Relaxed structures: Ga3AlS6

In Ga3AlS6, one Ga atom in 9 (site 2 of 3) was replaced by Sn or Pb. All runs used one cell of 30 atoms, in which the atoms and the lattice relaxed.

Ga3AlS6 (R3), relaxed in r2SCAN (VASP):
{"group": "R3", "cell": {"a": 6.115, "c": 16.594}, "sites": [["Al", "3a", 0, 0, 0.6513], ["Ga", "3a", 0, 0, 0.1456], ["Ga", "3a", 0, 0, 0.3517], ["Ga", "3a", 0, 0, 0.8569], ["S", "9b", 0.0077, 0.3098, 0.2495], ["S", "9b", 0.0328, 0.667, 0.4153]]}

Ga3AlS6 (R3), relaxed in PBEsol (GPAW):
{"group": "R3", "cell": {"a": 6.12, "c": 16.554}, "sites": [["Al", "3a", 0, 0, 0.349], ["Ga", "3a", 0, 0, 0.1443], ["Ga", "3a", 0, 0, 0.6485], ["Ga", "3a", 0, 0, 0.8535], ["S", "9b", 0.0331, 0.3582, 0.417], ["S", "9b", 0.0348, 0.6668, 0.9179]]}

Sn substituting for Ga (site 2 of 3) in Ga3AlS6 (R3), 1 in 9, spin-polarized, relaxed in r2SCAN (VASP):
30
Lattice="-3.0841 5.3418 0 3.0841 5.3418 0 0 0 -16.7747" pbc="T T T"
Al 0 3.561 -16.448
S -0.921 5.464 -15.309
S 1.897 7.154 -15.309
S -0.976 8.749 -15.309
Ga 0 0 -14.313
Ga 0 7.122 -13.567
S 0.927 1.608 -12.529
S -2.155 3.735 -12.529
S 1.228 5.341 -12.529
Ga 0 3.561 -11.481
Al 0 0 -10.914
S -0.907 1.909 -9.787
S 1.885 3.602 -9.787
S -0.977 5.173 -9.787
Ga 0 7.122 -8.83
Ga 0 3.561 -8.062
S 0.944 5.525 -7.024
S -1.855 7.104 -7.024
S 0.912 8.738 -7.024
Ga 0 0 -5.96
Al 0 7.122 -5.44
S -1.134 5.367 -4.288
S 2.087 7.018 -4.288
S -0.954 8.982 -4.288
Ga 0 3.561 -3.252
Sn 0 0 -2.42
S 1.013 2.085 -1.311
S -1.785 3.422 -1.311
S 0.772 5.176 -1.311
Ga 0 7.122 -0.187

Sn substituting for Ga (site 2 of 3) in Ga3AlS6 (R3), 1 in 9, spin-polarized, relaxed in PBEsol (GPAW):
30
Lattice="-3.084 5.3416 0 3.084 5.3416 0 0 0 -16.7153" pbc="T T T"
Al 0 3.561 -16.38
S -0.915 5.471 -15.262
S 1.888 7.155 -15.262
S -0.973 8.741 -15.262
Ga 0 0 -14.235
Ga 0 7.122 -13.543
S 1.238 5.344 -12.487
S -2.159 6.939 -12.487
S 0.92 9.083 -12.487
Ga 0 3.561 -11.431
Al 0 0 -10.869
S -0.899 1.916 -9.753
S 1.874 3.605 -9.753
S -0.975 5.162 -9.753
Ga 0 7.122 -8.777
Ga 0 3.561 -8.039
S 0.938 5.535 -7.002
S -1.844 7.103 -7.002
S 0.905 8.728 -7.002
Ga 0 0 -5.921
Al 0 7.122 -5.414
S -1.144 5.367 -4.276
S 2.092 7.009 -4.276
S -0.948 8.991 -4.276
Ga 0 3.561 -3.205
Sn 0 0 -2.422
S 1 2.095 -1.32
S -1.769 3.428 -1.32
S 0.769 5.16 -1.32
Ga 0 7.122 -0.191

Pb substituting for Ga (site 2 of 3) in Ga3AlS6 (R3), 1 in 9, spin-polarized, relaxed in r2SCAN (VASP):
30
Lattice="-3.0954 5.3613 0 3.0954 5.3613 0 0 0 -16.8375" pbc="T T T"
Al 0 3.574 -16.514
S -0.937 5.478 -15.331
S 1.916 7.172 -15.331
S -0.978 8.796 -15.331
Ga 0 0 -14.342
Ga 0 7.148 -13.6
S 1.233 5.362 -12.558
S -2.164 6.974 -12.558
S 0.931 9.11 -12.558
Ga 0 3.574 -11.52
Al 0 0 -10.947
S -0.909 1.92 -9.829
S 1.887 3.614 -9.829
S -0.978 5.189 -9.829
Ga 0 7.148 -8.889
Ga 0 3.574 -8.089
S 0.958 5.544 -7.078
S -1.869 7.122 -7.078
S 0.911 8.78 -7.078
Ga 0 0 -5.961
Al 0 7.148 -5.515
S -1.145 5.414 -4.342
S 2.074 7.024 -4.342
S -0.929 9.007 -4.342
Ga 0 3.574 -3.481
Pb 0 0 -2.223
S 1.112 2.228 -1.311
S -1.722 3.285 -1.311
S 0.61 5.21 -1.311
Ga 0 7.148 -0.133

Pb substituting for Ga (site 2 of 3) in Ga3AlS6 (R3), 1 in 9, spin-polarized, relaxed in PBEsol (GPAW):
30
Lattice="-3.0946 5.3599 0 3.0946 5.3599 0 0 0 -16.7482" pbc="T T T"
Al 0 3.573 -16.422
S -0.929 5.484 -15.269
S 1.905 7.174 -15.269
S -0.976 8.782 -15.269
Ga 0 0 -14.242
Ga 0 7.147 -13.551
S 1.244 5.363 -12.501
S -2.167 6.961 -12.501
S 0.922 9.116 -12.501
Ga 0 3.573 -11.446
Al 0 0 -10.879
S -0.902 1.926 -9.778
S 1.877 3.616 -9.778
S -0.975 5.178 -9.778
Ga 0 7.147 -8.803
Ga 0 3.573 -8.05
S 0.95 5.553 -7.038
S -1.856 7.12 -7.038
S 0.905 8.767 -7.038
Ga 0 0 -5.912
Al 0 7.147 -5.46
S -1.155 5.408 -4.314
S 2.083 7.015 -4.314
S -0.928 9.017 -4.314
Ga 0 3.573 -3.353
Pb 0 0 -2.252
S 1.092 2.232 -1.336
S -1.707 3.298 -1.336
S 0.615 5.19 -1.336
Ga 0 7.147 -0.145
